Computed properties of Sc2C3N6 (C2/m)

Sc2C3N6 was modelled from Y2C3N6 (C2/m) by replacing Y by Sc.

How was it computed?
Structure relaxed by r2SCAN in the program VASP. Also run on that structure: the hybrid HSE06 (Quantum ESPRESSO). Relaxed separately: PBEsol (VASP).

Computing times, on virtual CPUs of a shared Intel Xeon server
Method | k-points | One run
r2SCAN (VASP) | 6×5×6 | not given
PBEsol (VASP) | 6×5×6 | not given
OFR2 (VASP) | 6×5×6 | not given
GLLB-SC (GPAW) | 6×5×6 | 14 min on 2 CPUs
HSE06 (Quantum ESPRESSO) | 4×3×4 | not given
DD-RSH-CAM (VASP) | 4×3×4 | not given
One run is the wall time to compute the 11-atom cell from scratch, at fixed geometry with those k-points, plus any analysis of its bands, orbitals and charges, which differs between methods. One run of DD-RSH-CAM (VASP) leaves out the run for its permittivity.

The formation energy's elemental references include diamond-cubic C.

Where are the atoms?
{"space_group": "C2/m (No. 12)", "abc_angstrom": [13.639, 3.512, 5.072], "angles": [90, 95.8, 90], "sites": [["C", "2a", 0, 0, 0], ["C", "4i", 0.6713, 0, 0.0928], ["N", "4i", 0.0131, 0, 0.2424], ["N", "4i", 0.3087, 0, 0.6628], ["N", "4i", 0.3449, 0, 0.1455], ["Sc", "4i", 0.1332, 0, 0.5653]]}

Sc has 7 N at 2.20 to 2.39 Å.

What is known of its stability?
At 0 K, PBEsol finds no imaginary vibration at the zone centre.

What does the calculation predict?
Band gap (eV): r2SCAN gives 2.06, HSE06 gives 2.85, PBEsol gives 1.70
Formation energy (eV/atom): r2SCAN gives −0.864, PBEsol gives −0.754
Volume per atom (Å³): r2SCAN gives 10.99, PBEsol gives 10.74
Mean static permittivity: PBEsol gives 15.0
Bulk modulus (GPa): r2SCAN gives 126, PBEsol gives 125
Harmonic-mean electron mass (m_e): r2SCAN gives 0.854, PBEsol gives 0.808

In r2SCAN the gap is indirect; the valence edge is mainly N p; the conduction edge is mainly Sc d. GLLB-SC in the program GPAW disagrees on the band gap, giving 3.79 eV. The hybrid DD-RSH-CAM in the program VASP disagrees on the band gap, giving 3.59 eV.